Orthorhombic Gd3ReC7 from first principles

The starting structure is that of Ho3ReB7 (Cmcm), with Ho replaced by Gd, and B replaced by C.

VASP relaxed the atoms and the lattice in PBE+U, with PBE PAW potentials (C, Gd, Re), a 520 eV cutoff, Gaussian smearing of 0.1 eV, U = 6 eV on Gd f and 7×7×2 k-points along the computed cell's own vectors. The spins are collinear and spin–orbit coupling is left out, so no moment has an orbital part. An atom's moment is the part within a sphere round it, so the atoms' moments needn't add up to the cell's. In a test, a search of spin orders like the one below ended with antiparallel spins for three in four known antiferromagnets, and with parallel ones for seven in eight ferromagnets.

Computing times, on virtual CPUs of a shared server
Method | k-points | Work | Runs | Total CPU time
PBE+U (VASP) | 7×7×2 | 1 cell of 22 atoms, relaxed | 7 | 39 h
A total includes any relaxation, mostly from another method's geometry, and further runs for band edges, spin states, other properties or references, whose cells and meshes can differ.

The atoms moved far, or the cell changed much in shape, as it relaxed. So its bonds may not be those of the starting structure. The PBE+U formation energy is against the pure elements, each relaxed by the same method, and has no fitted corrections. In a test on known compounds, such values lay typically 0.05 eV per atom from measured enthalpies, and over 0.18 in one case of ten.

Net spin moment of the 22-atom cell: PBE+U gives 42.08 μB
Formation energy: PBE+U gives 0.214 eV/atom
Volume: PBE+U gives 12.95 Å³ per atom

In PBE+U the state given has parallel spins, and no gap or one of under 0.1 eV. Its spins started with sizes of 7 μB on Gd. The crystal was first relaxed from a start with parallel spins, and two other patterns of signs were then tried at that geometry. The first state is the one given. The nearest other had antiparallel spins that don't cancel, with a net moment of 28.06 μB for this cell, and lay within 1 meV per atom of Gd of it, above or below. So small a difference leaves the true order open. The relaxation kept the symmetry of the atoms and their starting spins. Any distortions of under 0.02 Å were then averaged out.

As the formation energy is positive, the crystal is unstable against its elements in this method.

The crystal is orthorhombic (Cmcm). Its 22-atom cell in POSCAR format:
Gd3ReC7
1.0
-3.6624 0 0
-1.8312 6.5849 0
0 0 -11.8132
C Gd Re
14 6 2
Direct
0.4117 0.1766 0.75
0.5883 0.8234 0.25
0.6832 0.6337 0.8986
0.3168 0.3663 0.3986
0.3168 0.3663 0.1014
0.6832 0.6337 0.6014
0.5881 0.8238 0.6598
0.4119 0.1762 0.1598
0.4119 0.1762 0.3402
0.5881 0.8238 0.8402
0.4783 0.0434 0.6401
0.5217 0.9566 0.1401
0.5217 0.9566 0.3599
0.4783 0.0434 0.8599
0.8593 0.2814 0.954
0.1407 0.7186 0.454
0.1407 0.7186 0.046
0.8593 0.2814 0.546
0.2157 0.5686 0.75
0.7843 0.4314 0.25
0.0054 0.9892 0.75
0.9946 0.0108 0.25

Spin moments in μB, in the same order of atoms:
PBE+U: −0.02 −0.02 −0.06 −0.06 −0.06 −0.06 −0.01 −0.01 −0.01 −0.01 −0.02 −0.02 −0.02 −0.02 6.88 6.88 6.88 6.88 6.87 6.87 −0.11 −0.11